Relaxed structures: PrSbTe

Films of PrSbTe with (100) faces were cut to different thicknesses. Each has the bulk's composition, and bare surfaces. Indices refer to the conventional cell of the ordered crystal (P4/nmm). The in-plane lattice was held at the bulk's, and all atoms relaxed.

PrSbTe (P4/nmm), spin-polarized, relaxed in PBE (VASP):
{"group": "P4/nmm", "origin": 2, "cell": {"a": 4.372, "c": 9.442}, "sites": [["Pr", "2c", 0.25, 0.25, 0.7231], ["Sb", "2a", 0.25, 0.75, 0], ["Te", "2c", 0.25, 0.25, 0.3688]]}

The (100) surface of PrSbTe (P4/nmm), 4.4 Å film, spin-polarized, relaxed in PBE (VASP):
6
Lattice="4.3715 0 0 0 9.442 0 0 0 15.1857" pbc="T T F"
Te 0 4.393 5.723
Sb 2.186 9.058 6.684
Pr 2.186 2.858 7.252
Pr 0 6.584 7.934
Sb 0 0.384 8.502
Te 2.186 5.049 9.463
